Relaxed structures: ScTiP

One point defect at a time was put into ScTiP: Ti-on-P antisite; N interstitial. The perfect cell has 48 atoms. Its lattice was held, and the atoms relaxed.

ScTiP (P4/nmm), relaxed in PBEsol:
{"group": "P4/nmm", "origin": 2, "cell": {"a": 3.71, "c": 7.031}, "sites": [["P", "2c", 0.25, 0.25, 0.744], ["Sc", "2c", 0.25, 0.25, 0.3569], ["Ti", "2a", 0.25, 0.75, 0]]}

ScTiP (P4/nmm), relaxed in r2SCAN+D3(BJ):
{"group": "P4/nmm", "origin": 2, "cell": {"a": 3.728, "c": 7.033}, "sites": [["P", "2c", 0.25, 0.25, 0.7426], ["Sc", "2c", 0.25, 0.25, 0.3563], ["Ti", "2a", 0.25, 0.75, 0]]}

A neutral Ti-on-P antisite in ScTiP (P4/nmm), 48-atom cell, relaxed in r2SCAN:
{"group": "I4mm", "cell": {"a": 10.614, "c": 14.161}, "sites": [["P", "2a", 0, 0, 0.7467], ["P", "4b", 0, 0.5, 0.2473], ["P", "8c", 0.2485, 0.2485, 0.7479], ["P", "8d", 0, 0.2505, 0.5043], ["P", "8d", 0, 0.252, 0.0024], ["Sc", "2a", 0, 0, 0.0476], ["Sc", "2a", 0, 0, 0.5528], ["Sc", "4b", 0, 0.5, 0.0533], ["Sc", "8c", 0.2487, 0.2487, 0.0541], ["Sc", "8d", 0, 0.2488, 0.6975], ["Sc", "8d", 0, 0.2563, 0.1979], ["Ti", "2a", 0, 0, 0.2406], ["Ti", "8c", 0.1247, 0.1247, 0.8755], ["Ti", "8c", 0.1271, 0.1271, 0.3731], ["Ti", "16e", 0.1233, 0.3747, 0.875]]}

A neutral Ti-on-P antisite in ScTiP (P4/nmm), 48-atom cell, relaxed in PBEsol:
{"group": "I4mm", "cell": {"a": 10.493, "c": 14.062}, "sites": [["P", "2a", 0, 0, 0.7473], ["P", "4b", 0, 0.5, 0.2479], ["P", "8c", 0.2494, 0.2494, 0.7479], ["P", "8d", 0, 0.2501, 0.5041], ["P", "8d", 0, 0.2519, 0.002], ["Sc", "2a", 0, 0, 0.0482], ["Sc", "2a", 0, 0, 0.554], ["Sc", "4b", 0, 0.5, 0.0538], ["Sc", "8c", 0.2489, 0.2489, 0.0543], ["Sc", "8d", 0, 0.2492, 0.6971], ["Sc", "8d", 0, 0.2574, 0.1968], ["Ti", "2a", 0, 0, 0.2407], ["Ti", "8c", 0.1249, 0.1249, 0.8755], ["Ti", "8c", 0.1264, 0.1264, 0.3738], ["Ti", "16e", 0.1242, 0.3749, 0.8751]]}

A neutral Ti-on-P antisite in ScTiP (P4/nmm), 48-atom cell, relaxed in r2SCAN+D3(BJ):
{"group": "I4mm", "cell": {"a": 10.545, "c": 14.065}, "sites": [["P", "2a", 0, 0, 0.7463], ["P", "4b", 0, 0.5, 0.247], ["P", "8c", 0.2488, 0.2488, 0.7475], ["P", "8d", 0, 0.2504, 0.5047], ["P", "8d", 0, 0.2519, 0.0027], ["Sc", "2a", 0, 0, 0.0479], ["Sc", "2a", 0, 0, 0.5532], ["Sc", "4b", 0, 0.5, 0.0536], ["Sc", "8c", 0.2487, 0.2487, 0.0543], ["Sc", "8d", 0, 0.2489, 0.6973], ["Sc", "8d", 0, 0.2563, 0.1975], ["Ti", "2a", 0, 0, 0.2402], ["Ti", "8c", 0.1248, 0.1248, 0.8753], ["Ti", "8c", 0.1269, 0.1269, 0.3734], ["Ti", "16e", 0.1235, 0.3748, 0.875]]}

A neutral N interstitial in ScTiP (P4/nmm), 48-atom cell, relaxed in r2SCAN:
{"group": "I4mm", "cell": {"a": 10.614, "c": 14.161}, "sites": [["N", "2a", 0, 0, 0.0855], ["P", "2a", 0, 0, 0.267], ["P", "2a", 0, 0, 0.75], ["P", "4b", 0, 0.5, 0.2511], ["P", "8c", 0.2498, 0.2498, 0.7521], ["P", "8d", 0, 0.25, 0.4956], ["P", "8d", 0, 0.2582, 0.9912], ["Sc", "2a", 0, 0, 0.4505], ["Sc", "2a", 0, 0, 0.941], ["Sc", "4b", 0, 0.5, 0.4433], ["Sc", "8c", 0.2493, 0.2493, 0.9451], ["Sc", "8d", 0, 0.2487, 0.3011], ["Sc", "8d", 0, 0.2502, 0.8002], ["Ti", "8c", 0.1258, 0.1258, 0.6236], ["Ti", "8c", 0.1268, 0.1268, 0.1241], ["Ti", "16e", 0.1241, 0.3757, 0.1231]]}

A neutral N interstitial in ScTiP (P4/nmm), 48-atom cell, relaxed in PBEsol:
{"group": "I4mm", "cell": {"a": 10.493, "c": 14.062}, "sites": [["N", "2a", 0, 0, 0.0865], ["P", "2a", 0, 0, 0.2647], ["P", "2a", 0, 0, 0.7498], ["P", "4b", 0, 0.5, 0.251], ["P", "8c", 0.2495, 0.2495, 0.7518], ["P", "8d", 0, 0.2501, 0.4959], ["P", "8d", 0, 0.2577, 0.9921], ["Sc", "2a", 0, 0, 0.4495], ["Sc", "2a", 0, 0, 0.941], ["Sc", "4b", 0, 0.5, 0.443], ["Sc", "8c", 0.2496, 0.2496, 0.9446], ["Sc", "8d", 0, 0.2488, 0.3014], ["Sc", "8d", 0, 0.2504, 0.8008], ["Ti", "8c", 0.1258, 0.1258, 0.6235], ["Ti", "8c", 0.1274, 0.1274, 0.1237], ["Ti", "16e", 0.1242, 0.3758, 0.1232]]}

A neutral N interstitial in ScTiP (P4/nmm), 48-atom cell, relaxed in r2SCAN+D3(BJ):
{"group": "I4mm", "cell": {"a": 10.545, "c": 14.065}, "sites": [["N", "2a", 0, 0, 0.0856], ["P", "2a", 0, 0, 0.2666], ["P", "2a", 0, 0, 0.7502], ["P", "4b", 0, 0.5, 0.2515], ["P", "8c", 0.2497, 0.2497, 0.7525], ["P", "8d", 0, 0.2501, 0.4952], ["P", "8d", 0, 0.258, 0.9911], ["Sc", "2a", 0, 0, 0.4502], ["Sc", "2a", 0, 0, 0.9406], ["Sc", "4b", 0, 0.5, 0.4431], ["Sc", "8c", 0.2494, 0.2494, 0.945], ["Sc", "8d", 0, 0.2489, 0.3012], ["Sc", "8d", 0, 0.2502, 0.8004], ["Ti", "8c", 0.1258, 0.1258, 0.6235], ["Ti", "8c", 0.1271, 0.1271, 0.1242], ["Ti", "16e", 0.1242, 0.3758, 0.1231]]}
